Relaxed structures: KNb4O5F

In KNb4O5F, every K atom was replaced by Li, Na, Rb or Tl. Each began in the structure of KNb4O5F, and the atoms and the lattice relaxed within its symmetry.

KNb4O5F (P4/mmm), relaxed in WC (Quantum ESPRESSO):
{"group": "P4/mmm", "cell": {"a": 4.149, "c": 8.343}, "sites": [["F", "1d", 0.5, 0.5, 0.5], ["K", "1b", 0, 0, 0.5], ["Nb", "2f", 0, 0.5, 0], ["Nb", "2h", 0.5, 0.5, 0.2384], ["O", "1a", 0, 0, 0], ["O", "4i", 0, 0.5, 0.251]]}

LiNb4O5F (P4/mmm), unstable to distortion according to a learned potential, relaxed in PBEsol (VASP):
{"group": "P4/mmm", "cell": {"a": 4.129, "c": 8.16}, "sites": [["F", "1d", 0.5, 0.5, 0.5], ["Li", "1b", 0, 0, 0.5], ["Nb", "2f", 0, 0.5, 0], ["Nb", "2h", 0.5, 0.5, 0.2416], ["O", "1a", 0, 0, 0], ["O", "4i", 0, 0.5, 0.2576]]}

NaNb4O5F (P4/mmm), relaxed in PBEsol (VASP):
{"group": "P4/mmm", "cell": {"a": 4.133, "c": 8.215}, "sites": [["F", "1d", 0.5, 0.5, 0.5], ["Na", "1b", 0, 0, 0.5], ["Nb", "2f", 0, 0.5, 0], ["Nb", "2h", 0.5, 0.5, 0.2405], ["O", "1a", 0, 0, 0], ["O", "4i", 0, 0.5, 0.2554]]}

RbNb4O5F (P4/mmm), relaxed in PBEsol (VASP):
{"group": "P4/mmm", "cell": {"a": 4.145, "c": 8.441}, "sites": [["F", "1d", 0.5, 0.5, 0.5], ["Nb", "2f", 0, 0.5, 0], ["Nb", "2h", 0.5, 0.5, 0.2362], ["O", "1a", 0, 0, 0], ["O", "4i", 0, 0.5, 0.2469], ["Rb", "1b", 0, 0, 0.5]]}

TlNb4O5F (P4/mmm), relaxed in PBEsol (VASP):
{"group": "P4/mmm", "cell": {"a": 4.144, "c": 8.452}, "sites": [["F", "1d", 0.5, 0.5, 0.5], ["Nb", "2f", 0, 0.5, 0], ["Nb", "2h", 0.5, 0.5, 0.2371], ["O", "1a", 0, 0, 0], ["O", "4i", 0, 0.5, 0.2466], ["Tl", "1b", 0, 0, 0.5]]}

TlNb4O5F (P4/mmm), relaxed in WC (Quantum ESPRESSO):
{"group": "P4/mmm", "cell": {"a": 4.154, "c": 8.451}, "sites": [["F", "1d", 0.5, 0.5, 0.5], ["Nb", "2f", 0, 0.5, 0], ["Nb", "2h", 0.5, 0.5, 0.2375], ["O", "1a", 0, 0, 0], ["O", "4i", 0, 0.5, 0.2472], ["Tl", "1b", 0, 0, 0.5]]}

RbNb4O5F (P4/mmm), held on the lattice of KNb4O5F, relaxed in r2SCAN (VASP):
{"group": "P4/mmm", "cell": {"a": 4.161, "c": 8.374}, "sites": [["F", "1d", 0.5, 0.5, 0.5], ["Nb", "2f", 0, 0.5, 0], ["Nb", "2h", 0.5, 0.5, 0.2369], ["O", "1a", 0, 0, 0], ["O", "4i", 0, 0.5, 0.2494], ["Rb", "1b", 0, 0, 0.5]]}

RbNb4O5F (P4/mmm), held on the lattice of KNb4O5F, relaxed in PBEsol (VASP):
{"group": "P4/mmm", "cell": {"a": 4.139, "c": 8.338}, "sites": [["F", "1d", 0.5, 0.5, 0.5], ["Nb", "2f", 0, 0.5, 0], ["Nb", "2h", 0.5, 0.5, 0.2373], ["O", "1a", 0, 0, 0], ["O", "4i", 0, 0.5, 0.2493], ["Rb", "1b", 0, 0, 0.5]]}
